NaIBr2 (R-3m)

NaIBr2 was modelled from KIBr2 (R-3m) by replacing K by Na.

How was it computed?
Structure relaxed by r2SCAN in our DFT code. Also run on that structure: the hybrid HSE06 (VASP). Relaxed separately: PBEsol (our DFT code) and the machine-learned potential SevenNet-l3i5.

Computing times, on virtual CPUs of a shared AMD EPYC server
Method | k-points | One run
r2SCAN (our DFT code) | 6×6×6 | 21 s on 1 CPU
PBEsol (our DFT code) | 6×6×6 | 14 s on 1 CPU
rSCAN (Quantum ESPRESSO) | 6×6×6 | not given
TASK (VASP) | 6×6×6 | not given
DD-RSH-CAM (VASP) | 3×3×3 | not given
HSE06 (VASP) | 3×3×3 | not given
SevenNet-l3i5 | n/a | under 1 s on 1 CPU
One run is the wall time to compute the 4-atom cell from scratch, at fixed geometry with those k-points, plus any analysis of its bands, orbitals and charges, which differs between methods. One run of DD-RSH-CAM (VASP) leaves out the run for its permittivity.

Spin-orbit coupling is left out of the properties listed below, though the crystal holds I. The formation energy's elemental references include the Br2 molecule and the I2 molecule.

What does the calculation predict?
Property | Method and value
Band gap (eV) | r2SCAN gives 1.43, HSE06 gives 2.19, PBEsol gives 1.17
Formation energy (eV/atom) | r2SCAN gives −1.062, PBEsol gives −0.978, SevenNet-l3i5 gives −0.935
Volume per atom (Å³) | r2SCAN gives 37.21, PBEsol gives 37.12, SevenNet-l3i5 gives 37.90
Mean static permittivity | r2SCAN gives 7.9
Bulk modulus (GPa) | SevenNet-l3i5 gives 12
Harmonic-mean electron mass (m_e) | r2SCAN gives 0.438, PBEsol gives 0.405

In r2SCAN the gap is indirect; the valence edge is mainly I p and Br p; the conduction edge is mainly I p and Br p. The hybrid DD-RSH-CAM in the program VASP disagrees on the band gap, giving 3.34 eV. TASK in the program VASP disagrees on the harmonic-mean electron mass, giving 0.618 m_e.

What is known of its stability?
At 0 K, r2SCAN finds no imaginary vibration at the zone centre, though PBEsol finds almost no stiffness against one strain.

Where are the atoms?
The crystal is trigonal (R-3m). Its primitive cell in POSCAR format:
NaIBr2
1.0
-2.2766 3.9432 0
2.2766 3.9432 0
2.2766 -1.3144 -8.2898
Na Br I
1 2 1
Direct
0 0 0
0.2191 0.3904 0.8287
0.7809 0.6096 0.1713
0 0.5 0.5

Na has 6 Br at 2.99 Å.